Crystal record: CrAsSiO (Pmma)

The starting structure is a calculated one from the Open Quantum Materials Database.

Structure relaxed by PBEsol in the program VASP. Also run on that structure: the hybrid HSE06 (VASP) and r2SCAN (GPAW). Relaxed separately: the machine-learned potential PET-OMat-S.

Computing times, on virtual CPUs of a shared Intel Xeon server
Method | k-points | One run
PBEsol (VASP) | 10×7×7 | not given
r2SCAN (GPAW) | 10×7×7 | 12 min on 8 CPUs
HSE06 (VASP) | 8×6×6 | not given
PET-OMat-S | n/a | under 1 s on 1 CPU
PBEsol+DMFT (w2dynamics) | 10×6×6 | not given
One run is the wall time to compute the 8-atom cell from scratch, at fixed geometry with those k-points, plus any analysis of its bands, orbitals and charges, which differs between methods. HSE06 (VASP) takes its exact exchange from every second k-point along each axis. DMFT's k-points and times are for primitive cells, which can have fewer atoms, and one run covers its bands and all the iterations of its loop.

A machine-learned potential finds that this structure, once disturbed, distorts and gains at least 164 meV per atom. HSE06 tends to make a metal's bands too wide and its moments too large, so a GGA is often nearer to measurement. The density of states is a broadened average over interpolated bands, and can be 20% or more from the value at the Fermi level itself. Bulk CrAsSiO was computed with parallel spins. At its relaxed geometry under PBEsol, one antiparallel start ends about 110 meV per magnetic atom higher, and no other order was tried.

The crystal is orthorhombic (Pmma). Its primitive cell in extended XYZ format, in Å:
8
Lattice="3.7277 0 0 0 5.4433 0 0 0 5.3041" pbc="T T T"
O 0 1.52 1.654
O 0 3.923 4.307
Si 1.864 1.697 1.654
Si 1.864 3.746 4.307
Cr 0 0 0.328
Cr 0 0 2.981
As 1.864 1.246 4.307
As 1.864 4.197 1.654

Property | Method and value
Formation energy (eV/atom) | PBEsol gives −0.557
Spin moment per atom (μB) | PBEsol gives 0.59, HSE06 gives 0.83, r2SCAN gives 0.79
Volume per atom (Å³) | PBEsol gives 13.45, PET-OMat-S gives 15.51
Density of states at E_F (states/eV per atom) | PBEsol gives 0.43, HSE06 gives 0.22, r2SCAN gives 0.39

It has no band gap in PBEsol. It has none in HSE06 either. Dynamical mean-field theory (PBEsol+DMFT in w2dynamics; U = 5.7 eV and J = 0.7 eV on Cr d; a static U of 2 eV on As p and 8 eV on O p) describes the paramagnet at 600 K. Such results depend on U and J, and some true Mott insulators stay metals. The paramagnet is a bad metal, in which d electrons of Cr scatter too strongly to form quasiparticles, so it has no mass enhancement. It has unscreened d moments of up to 2.8 μB.

At 0 K, PET-OMat-S finds it unstable, with imaginary vibration at the zone centre (down to 169i cm⁻¹).